HfNb4MoN6 (R3)

The starting structure is that of NbN (P6_3/mmc), with 1/6 of the Nb replaced by Hf and 1/6 of the Nb replaced by Mo in one ordered arrangement.

We optimised the atoms and lattice with plane-wave r2SCAN in our DFT code, keeping the symmetry. For comparison we relaxed it with PBEsol (our DFT code), the machine-learned potential PET-OMat-S and the hybrid HSE06 (our DFT code).

Computing times, on virtual CPUs of a shared AMD EPYC server
Method | k-points | One run
r2SCAN (our DFT code) | 8×8×8 | 2 min on 1 CPU
r2SCAN (VASP) | 8×8×8 | not given
PBEsol (our DFT code) | 8×8×8 | 72 s on 1 CPU
rSCAN (VASP) | 8×8×8 | not given
HSE06 (our DFT code) | 8×8×8 | 63 s on 12 CPUs
PET-OMat-S | n/a | under 1 s on 1 CPU
One run is the wall time to compute the 12-atom cell from scratch, at fixed geometry with those k-points, plus any analysis of its bands, orbitals and charges, which differs between methods.

HSE06 tends to make a metal's bands too wide and its moments too large, so a GGA is often nearer to measurement. The density of states is a broadened average over interpolated bands, and can be 20% or more from the value at the Fermi level itself.

The crystal is trigonal (R3). Its primitive cell in POSCAR format:
HfNb4MoN6
1.0
-2.5739 -1.486 -5.5853
0 2.972 -5.5853
2.5739 -1.486 -5.5853
N Nb Mo Hf
6 4 1 1
Direct
0.8306 0.1662 0.5036
0.6631 0.9994 0.3371
0.1662 0.5036 0.8306
0.9994 0.3371 0.6631
0.5036 0.8306 0.1662
0.3371 0.6631 0.9994
0.5836 0.2495 0.9168
0.9168 0.5836 0.2495
0.2495 0.9168 0.5836
0.4168 0.4168 0.4168
0.75 0.75 0.75
0.0833 0.0833 0.0833

At 0 K, PBEsol finds no imaginary vibration at the zone centre.

Property | Method and value
Formation energy (eV/atom) | r2SCAN gives −1.264, PBEsol gives −1.270, PET-OMat-S gives −1.065, HSE06 gives −1.198
Bulk modulus (GPa) | PBEsol gives 335, PET-OMat-S gives 318
Density of states within 0.4 eV of E_F (states/eV per atom) | r2SCAN gives 0.19, PBEsol gives 0.22, HSE06 gives 0.13
Shear modulus (GPa) | PBEsol gives 204, PET-OMat-S gives 172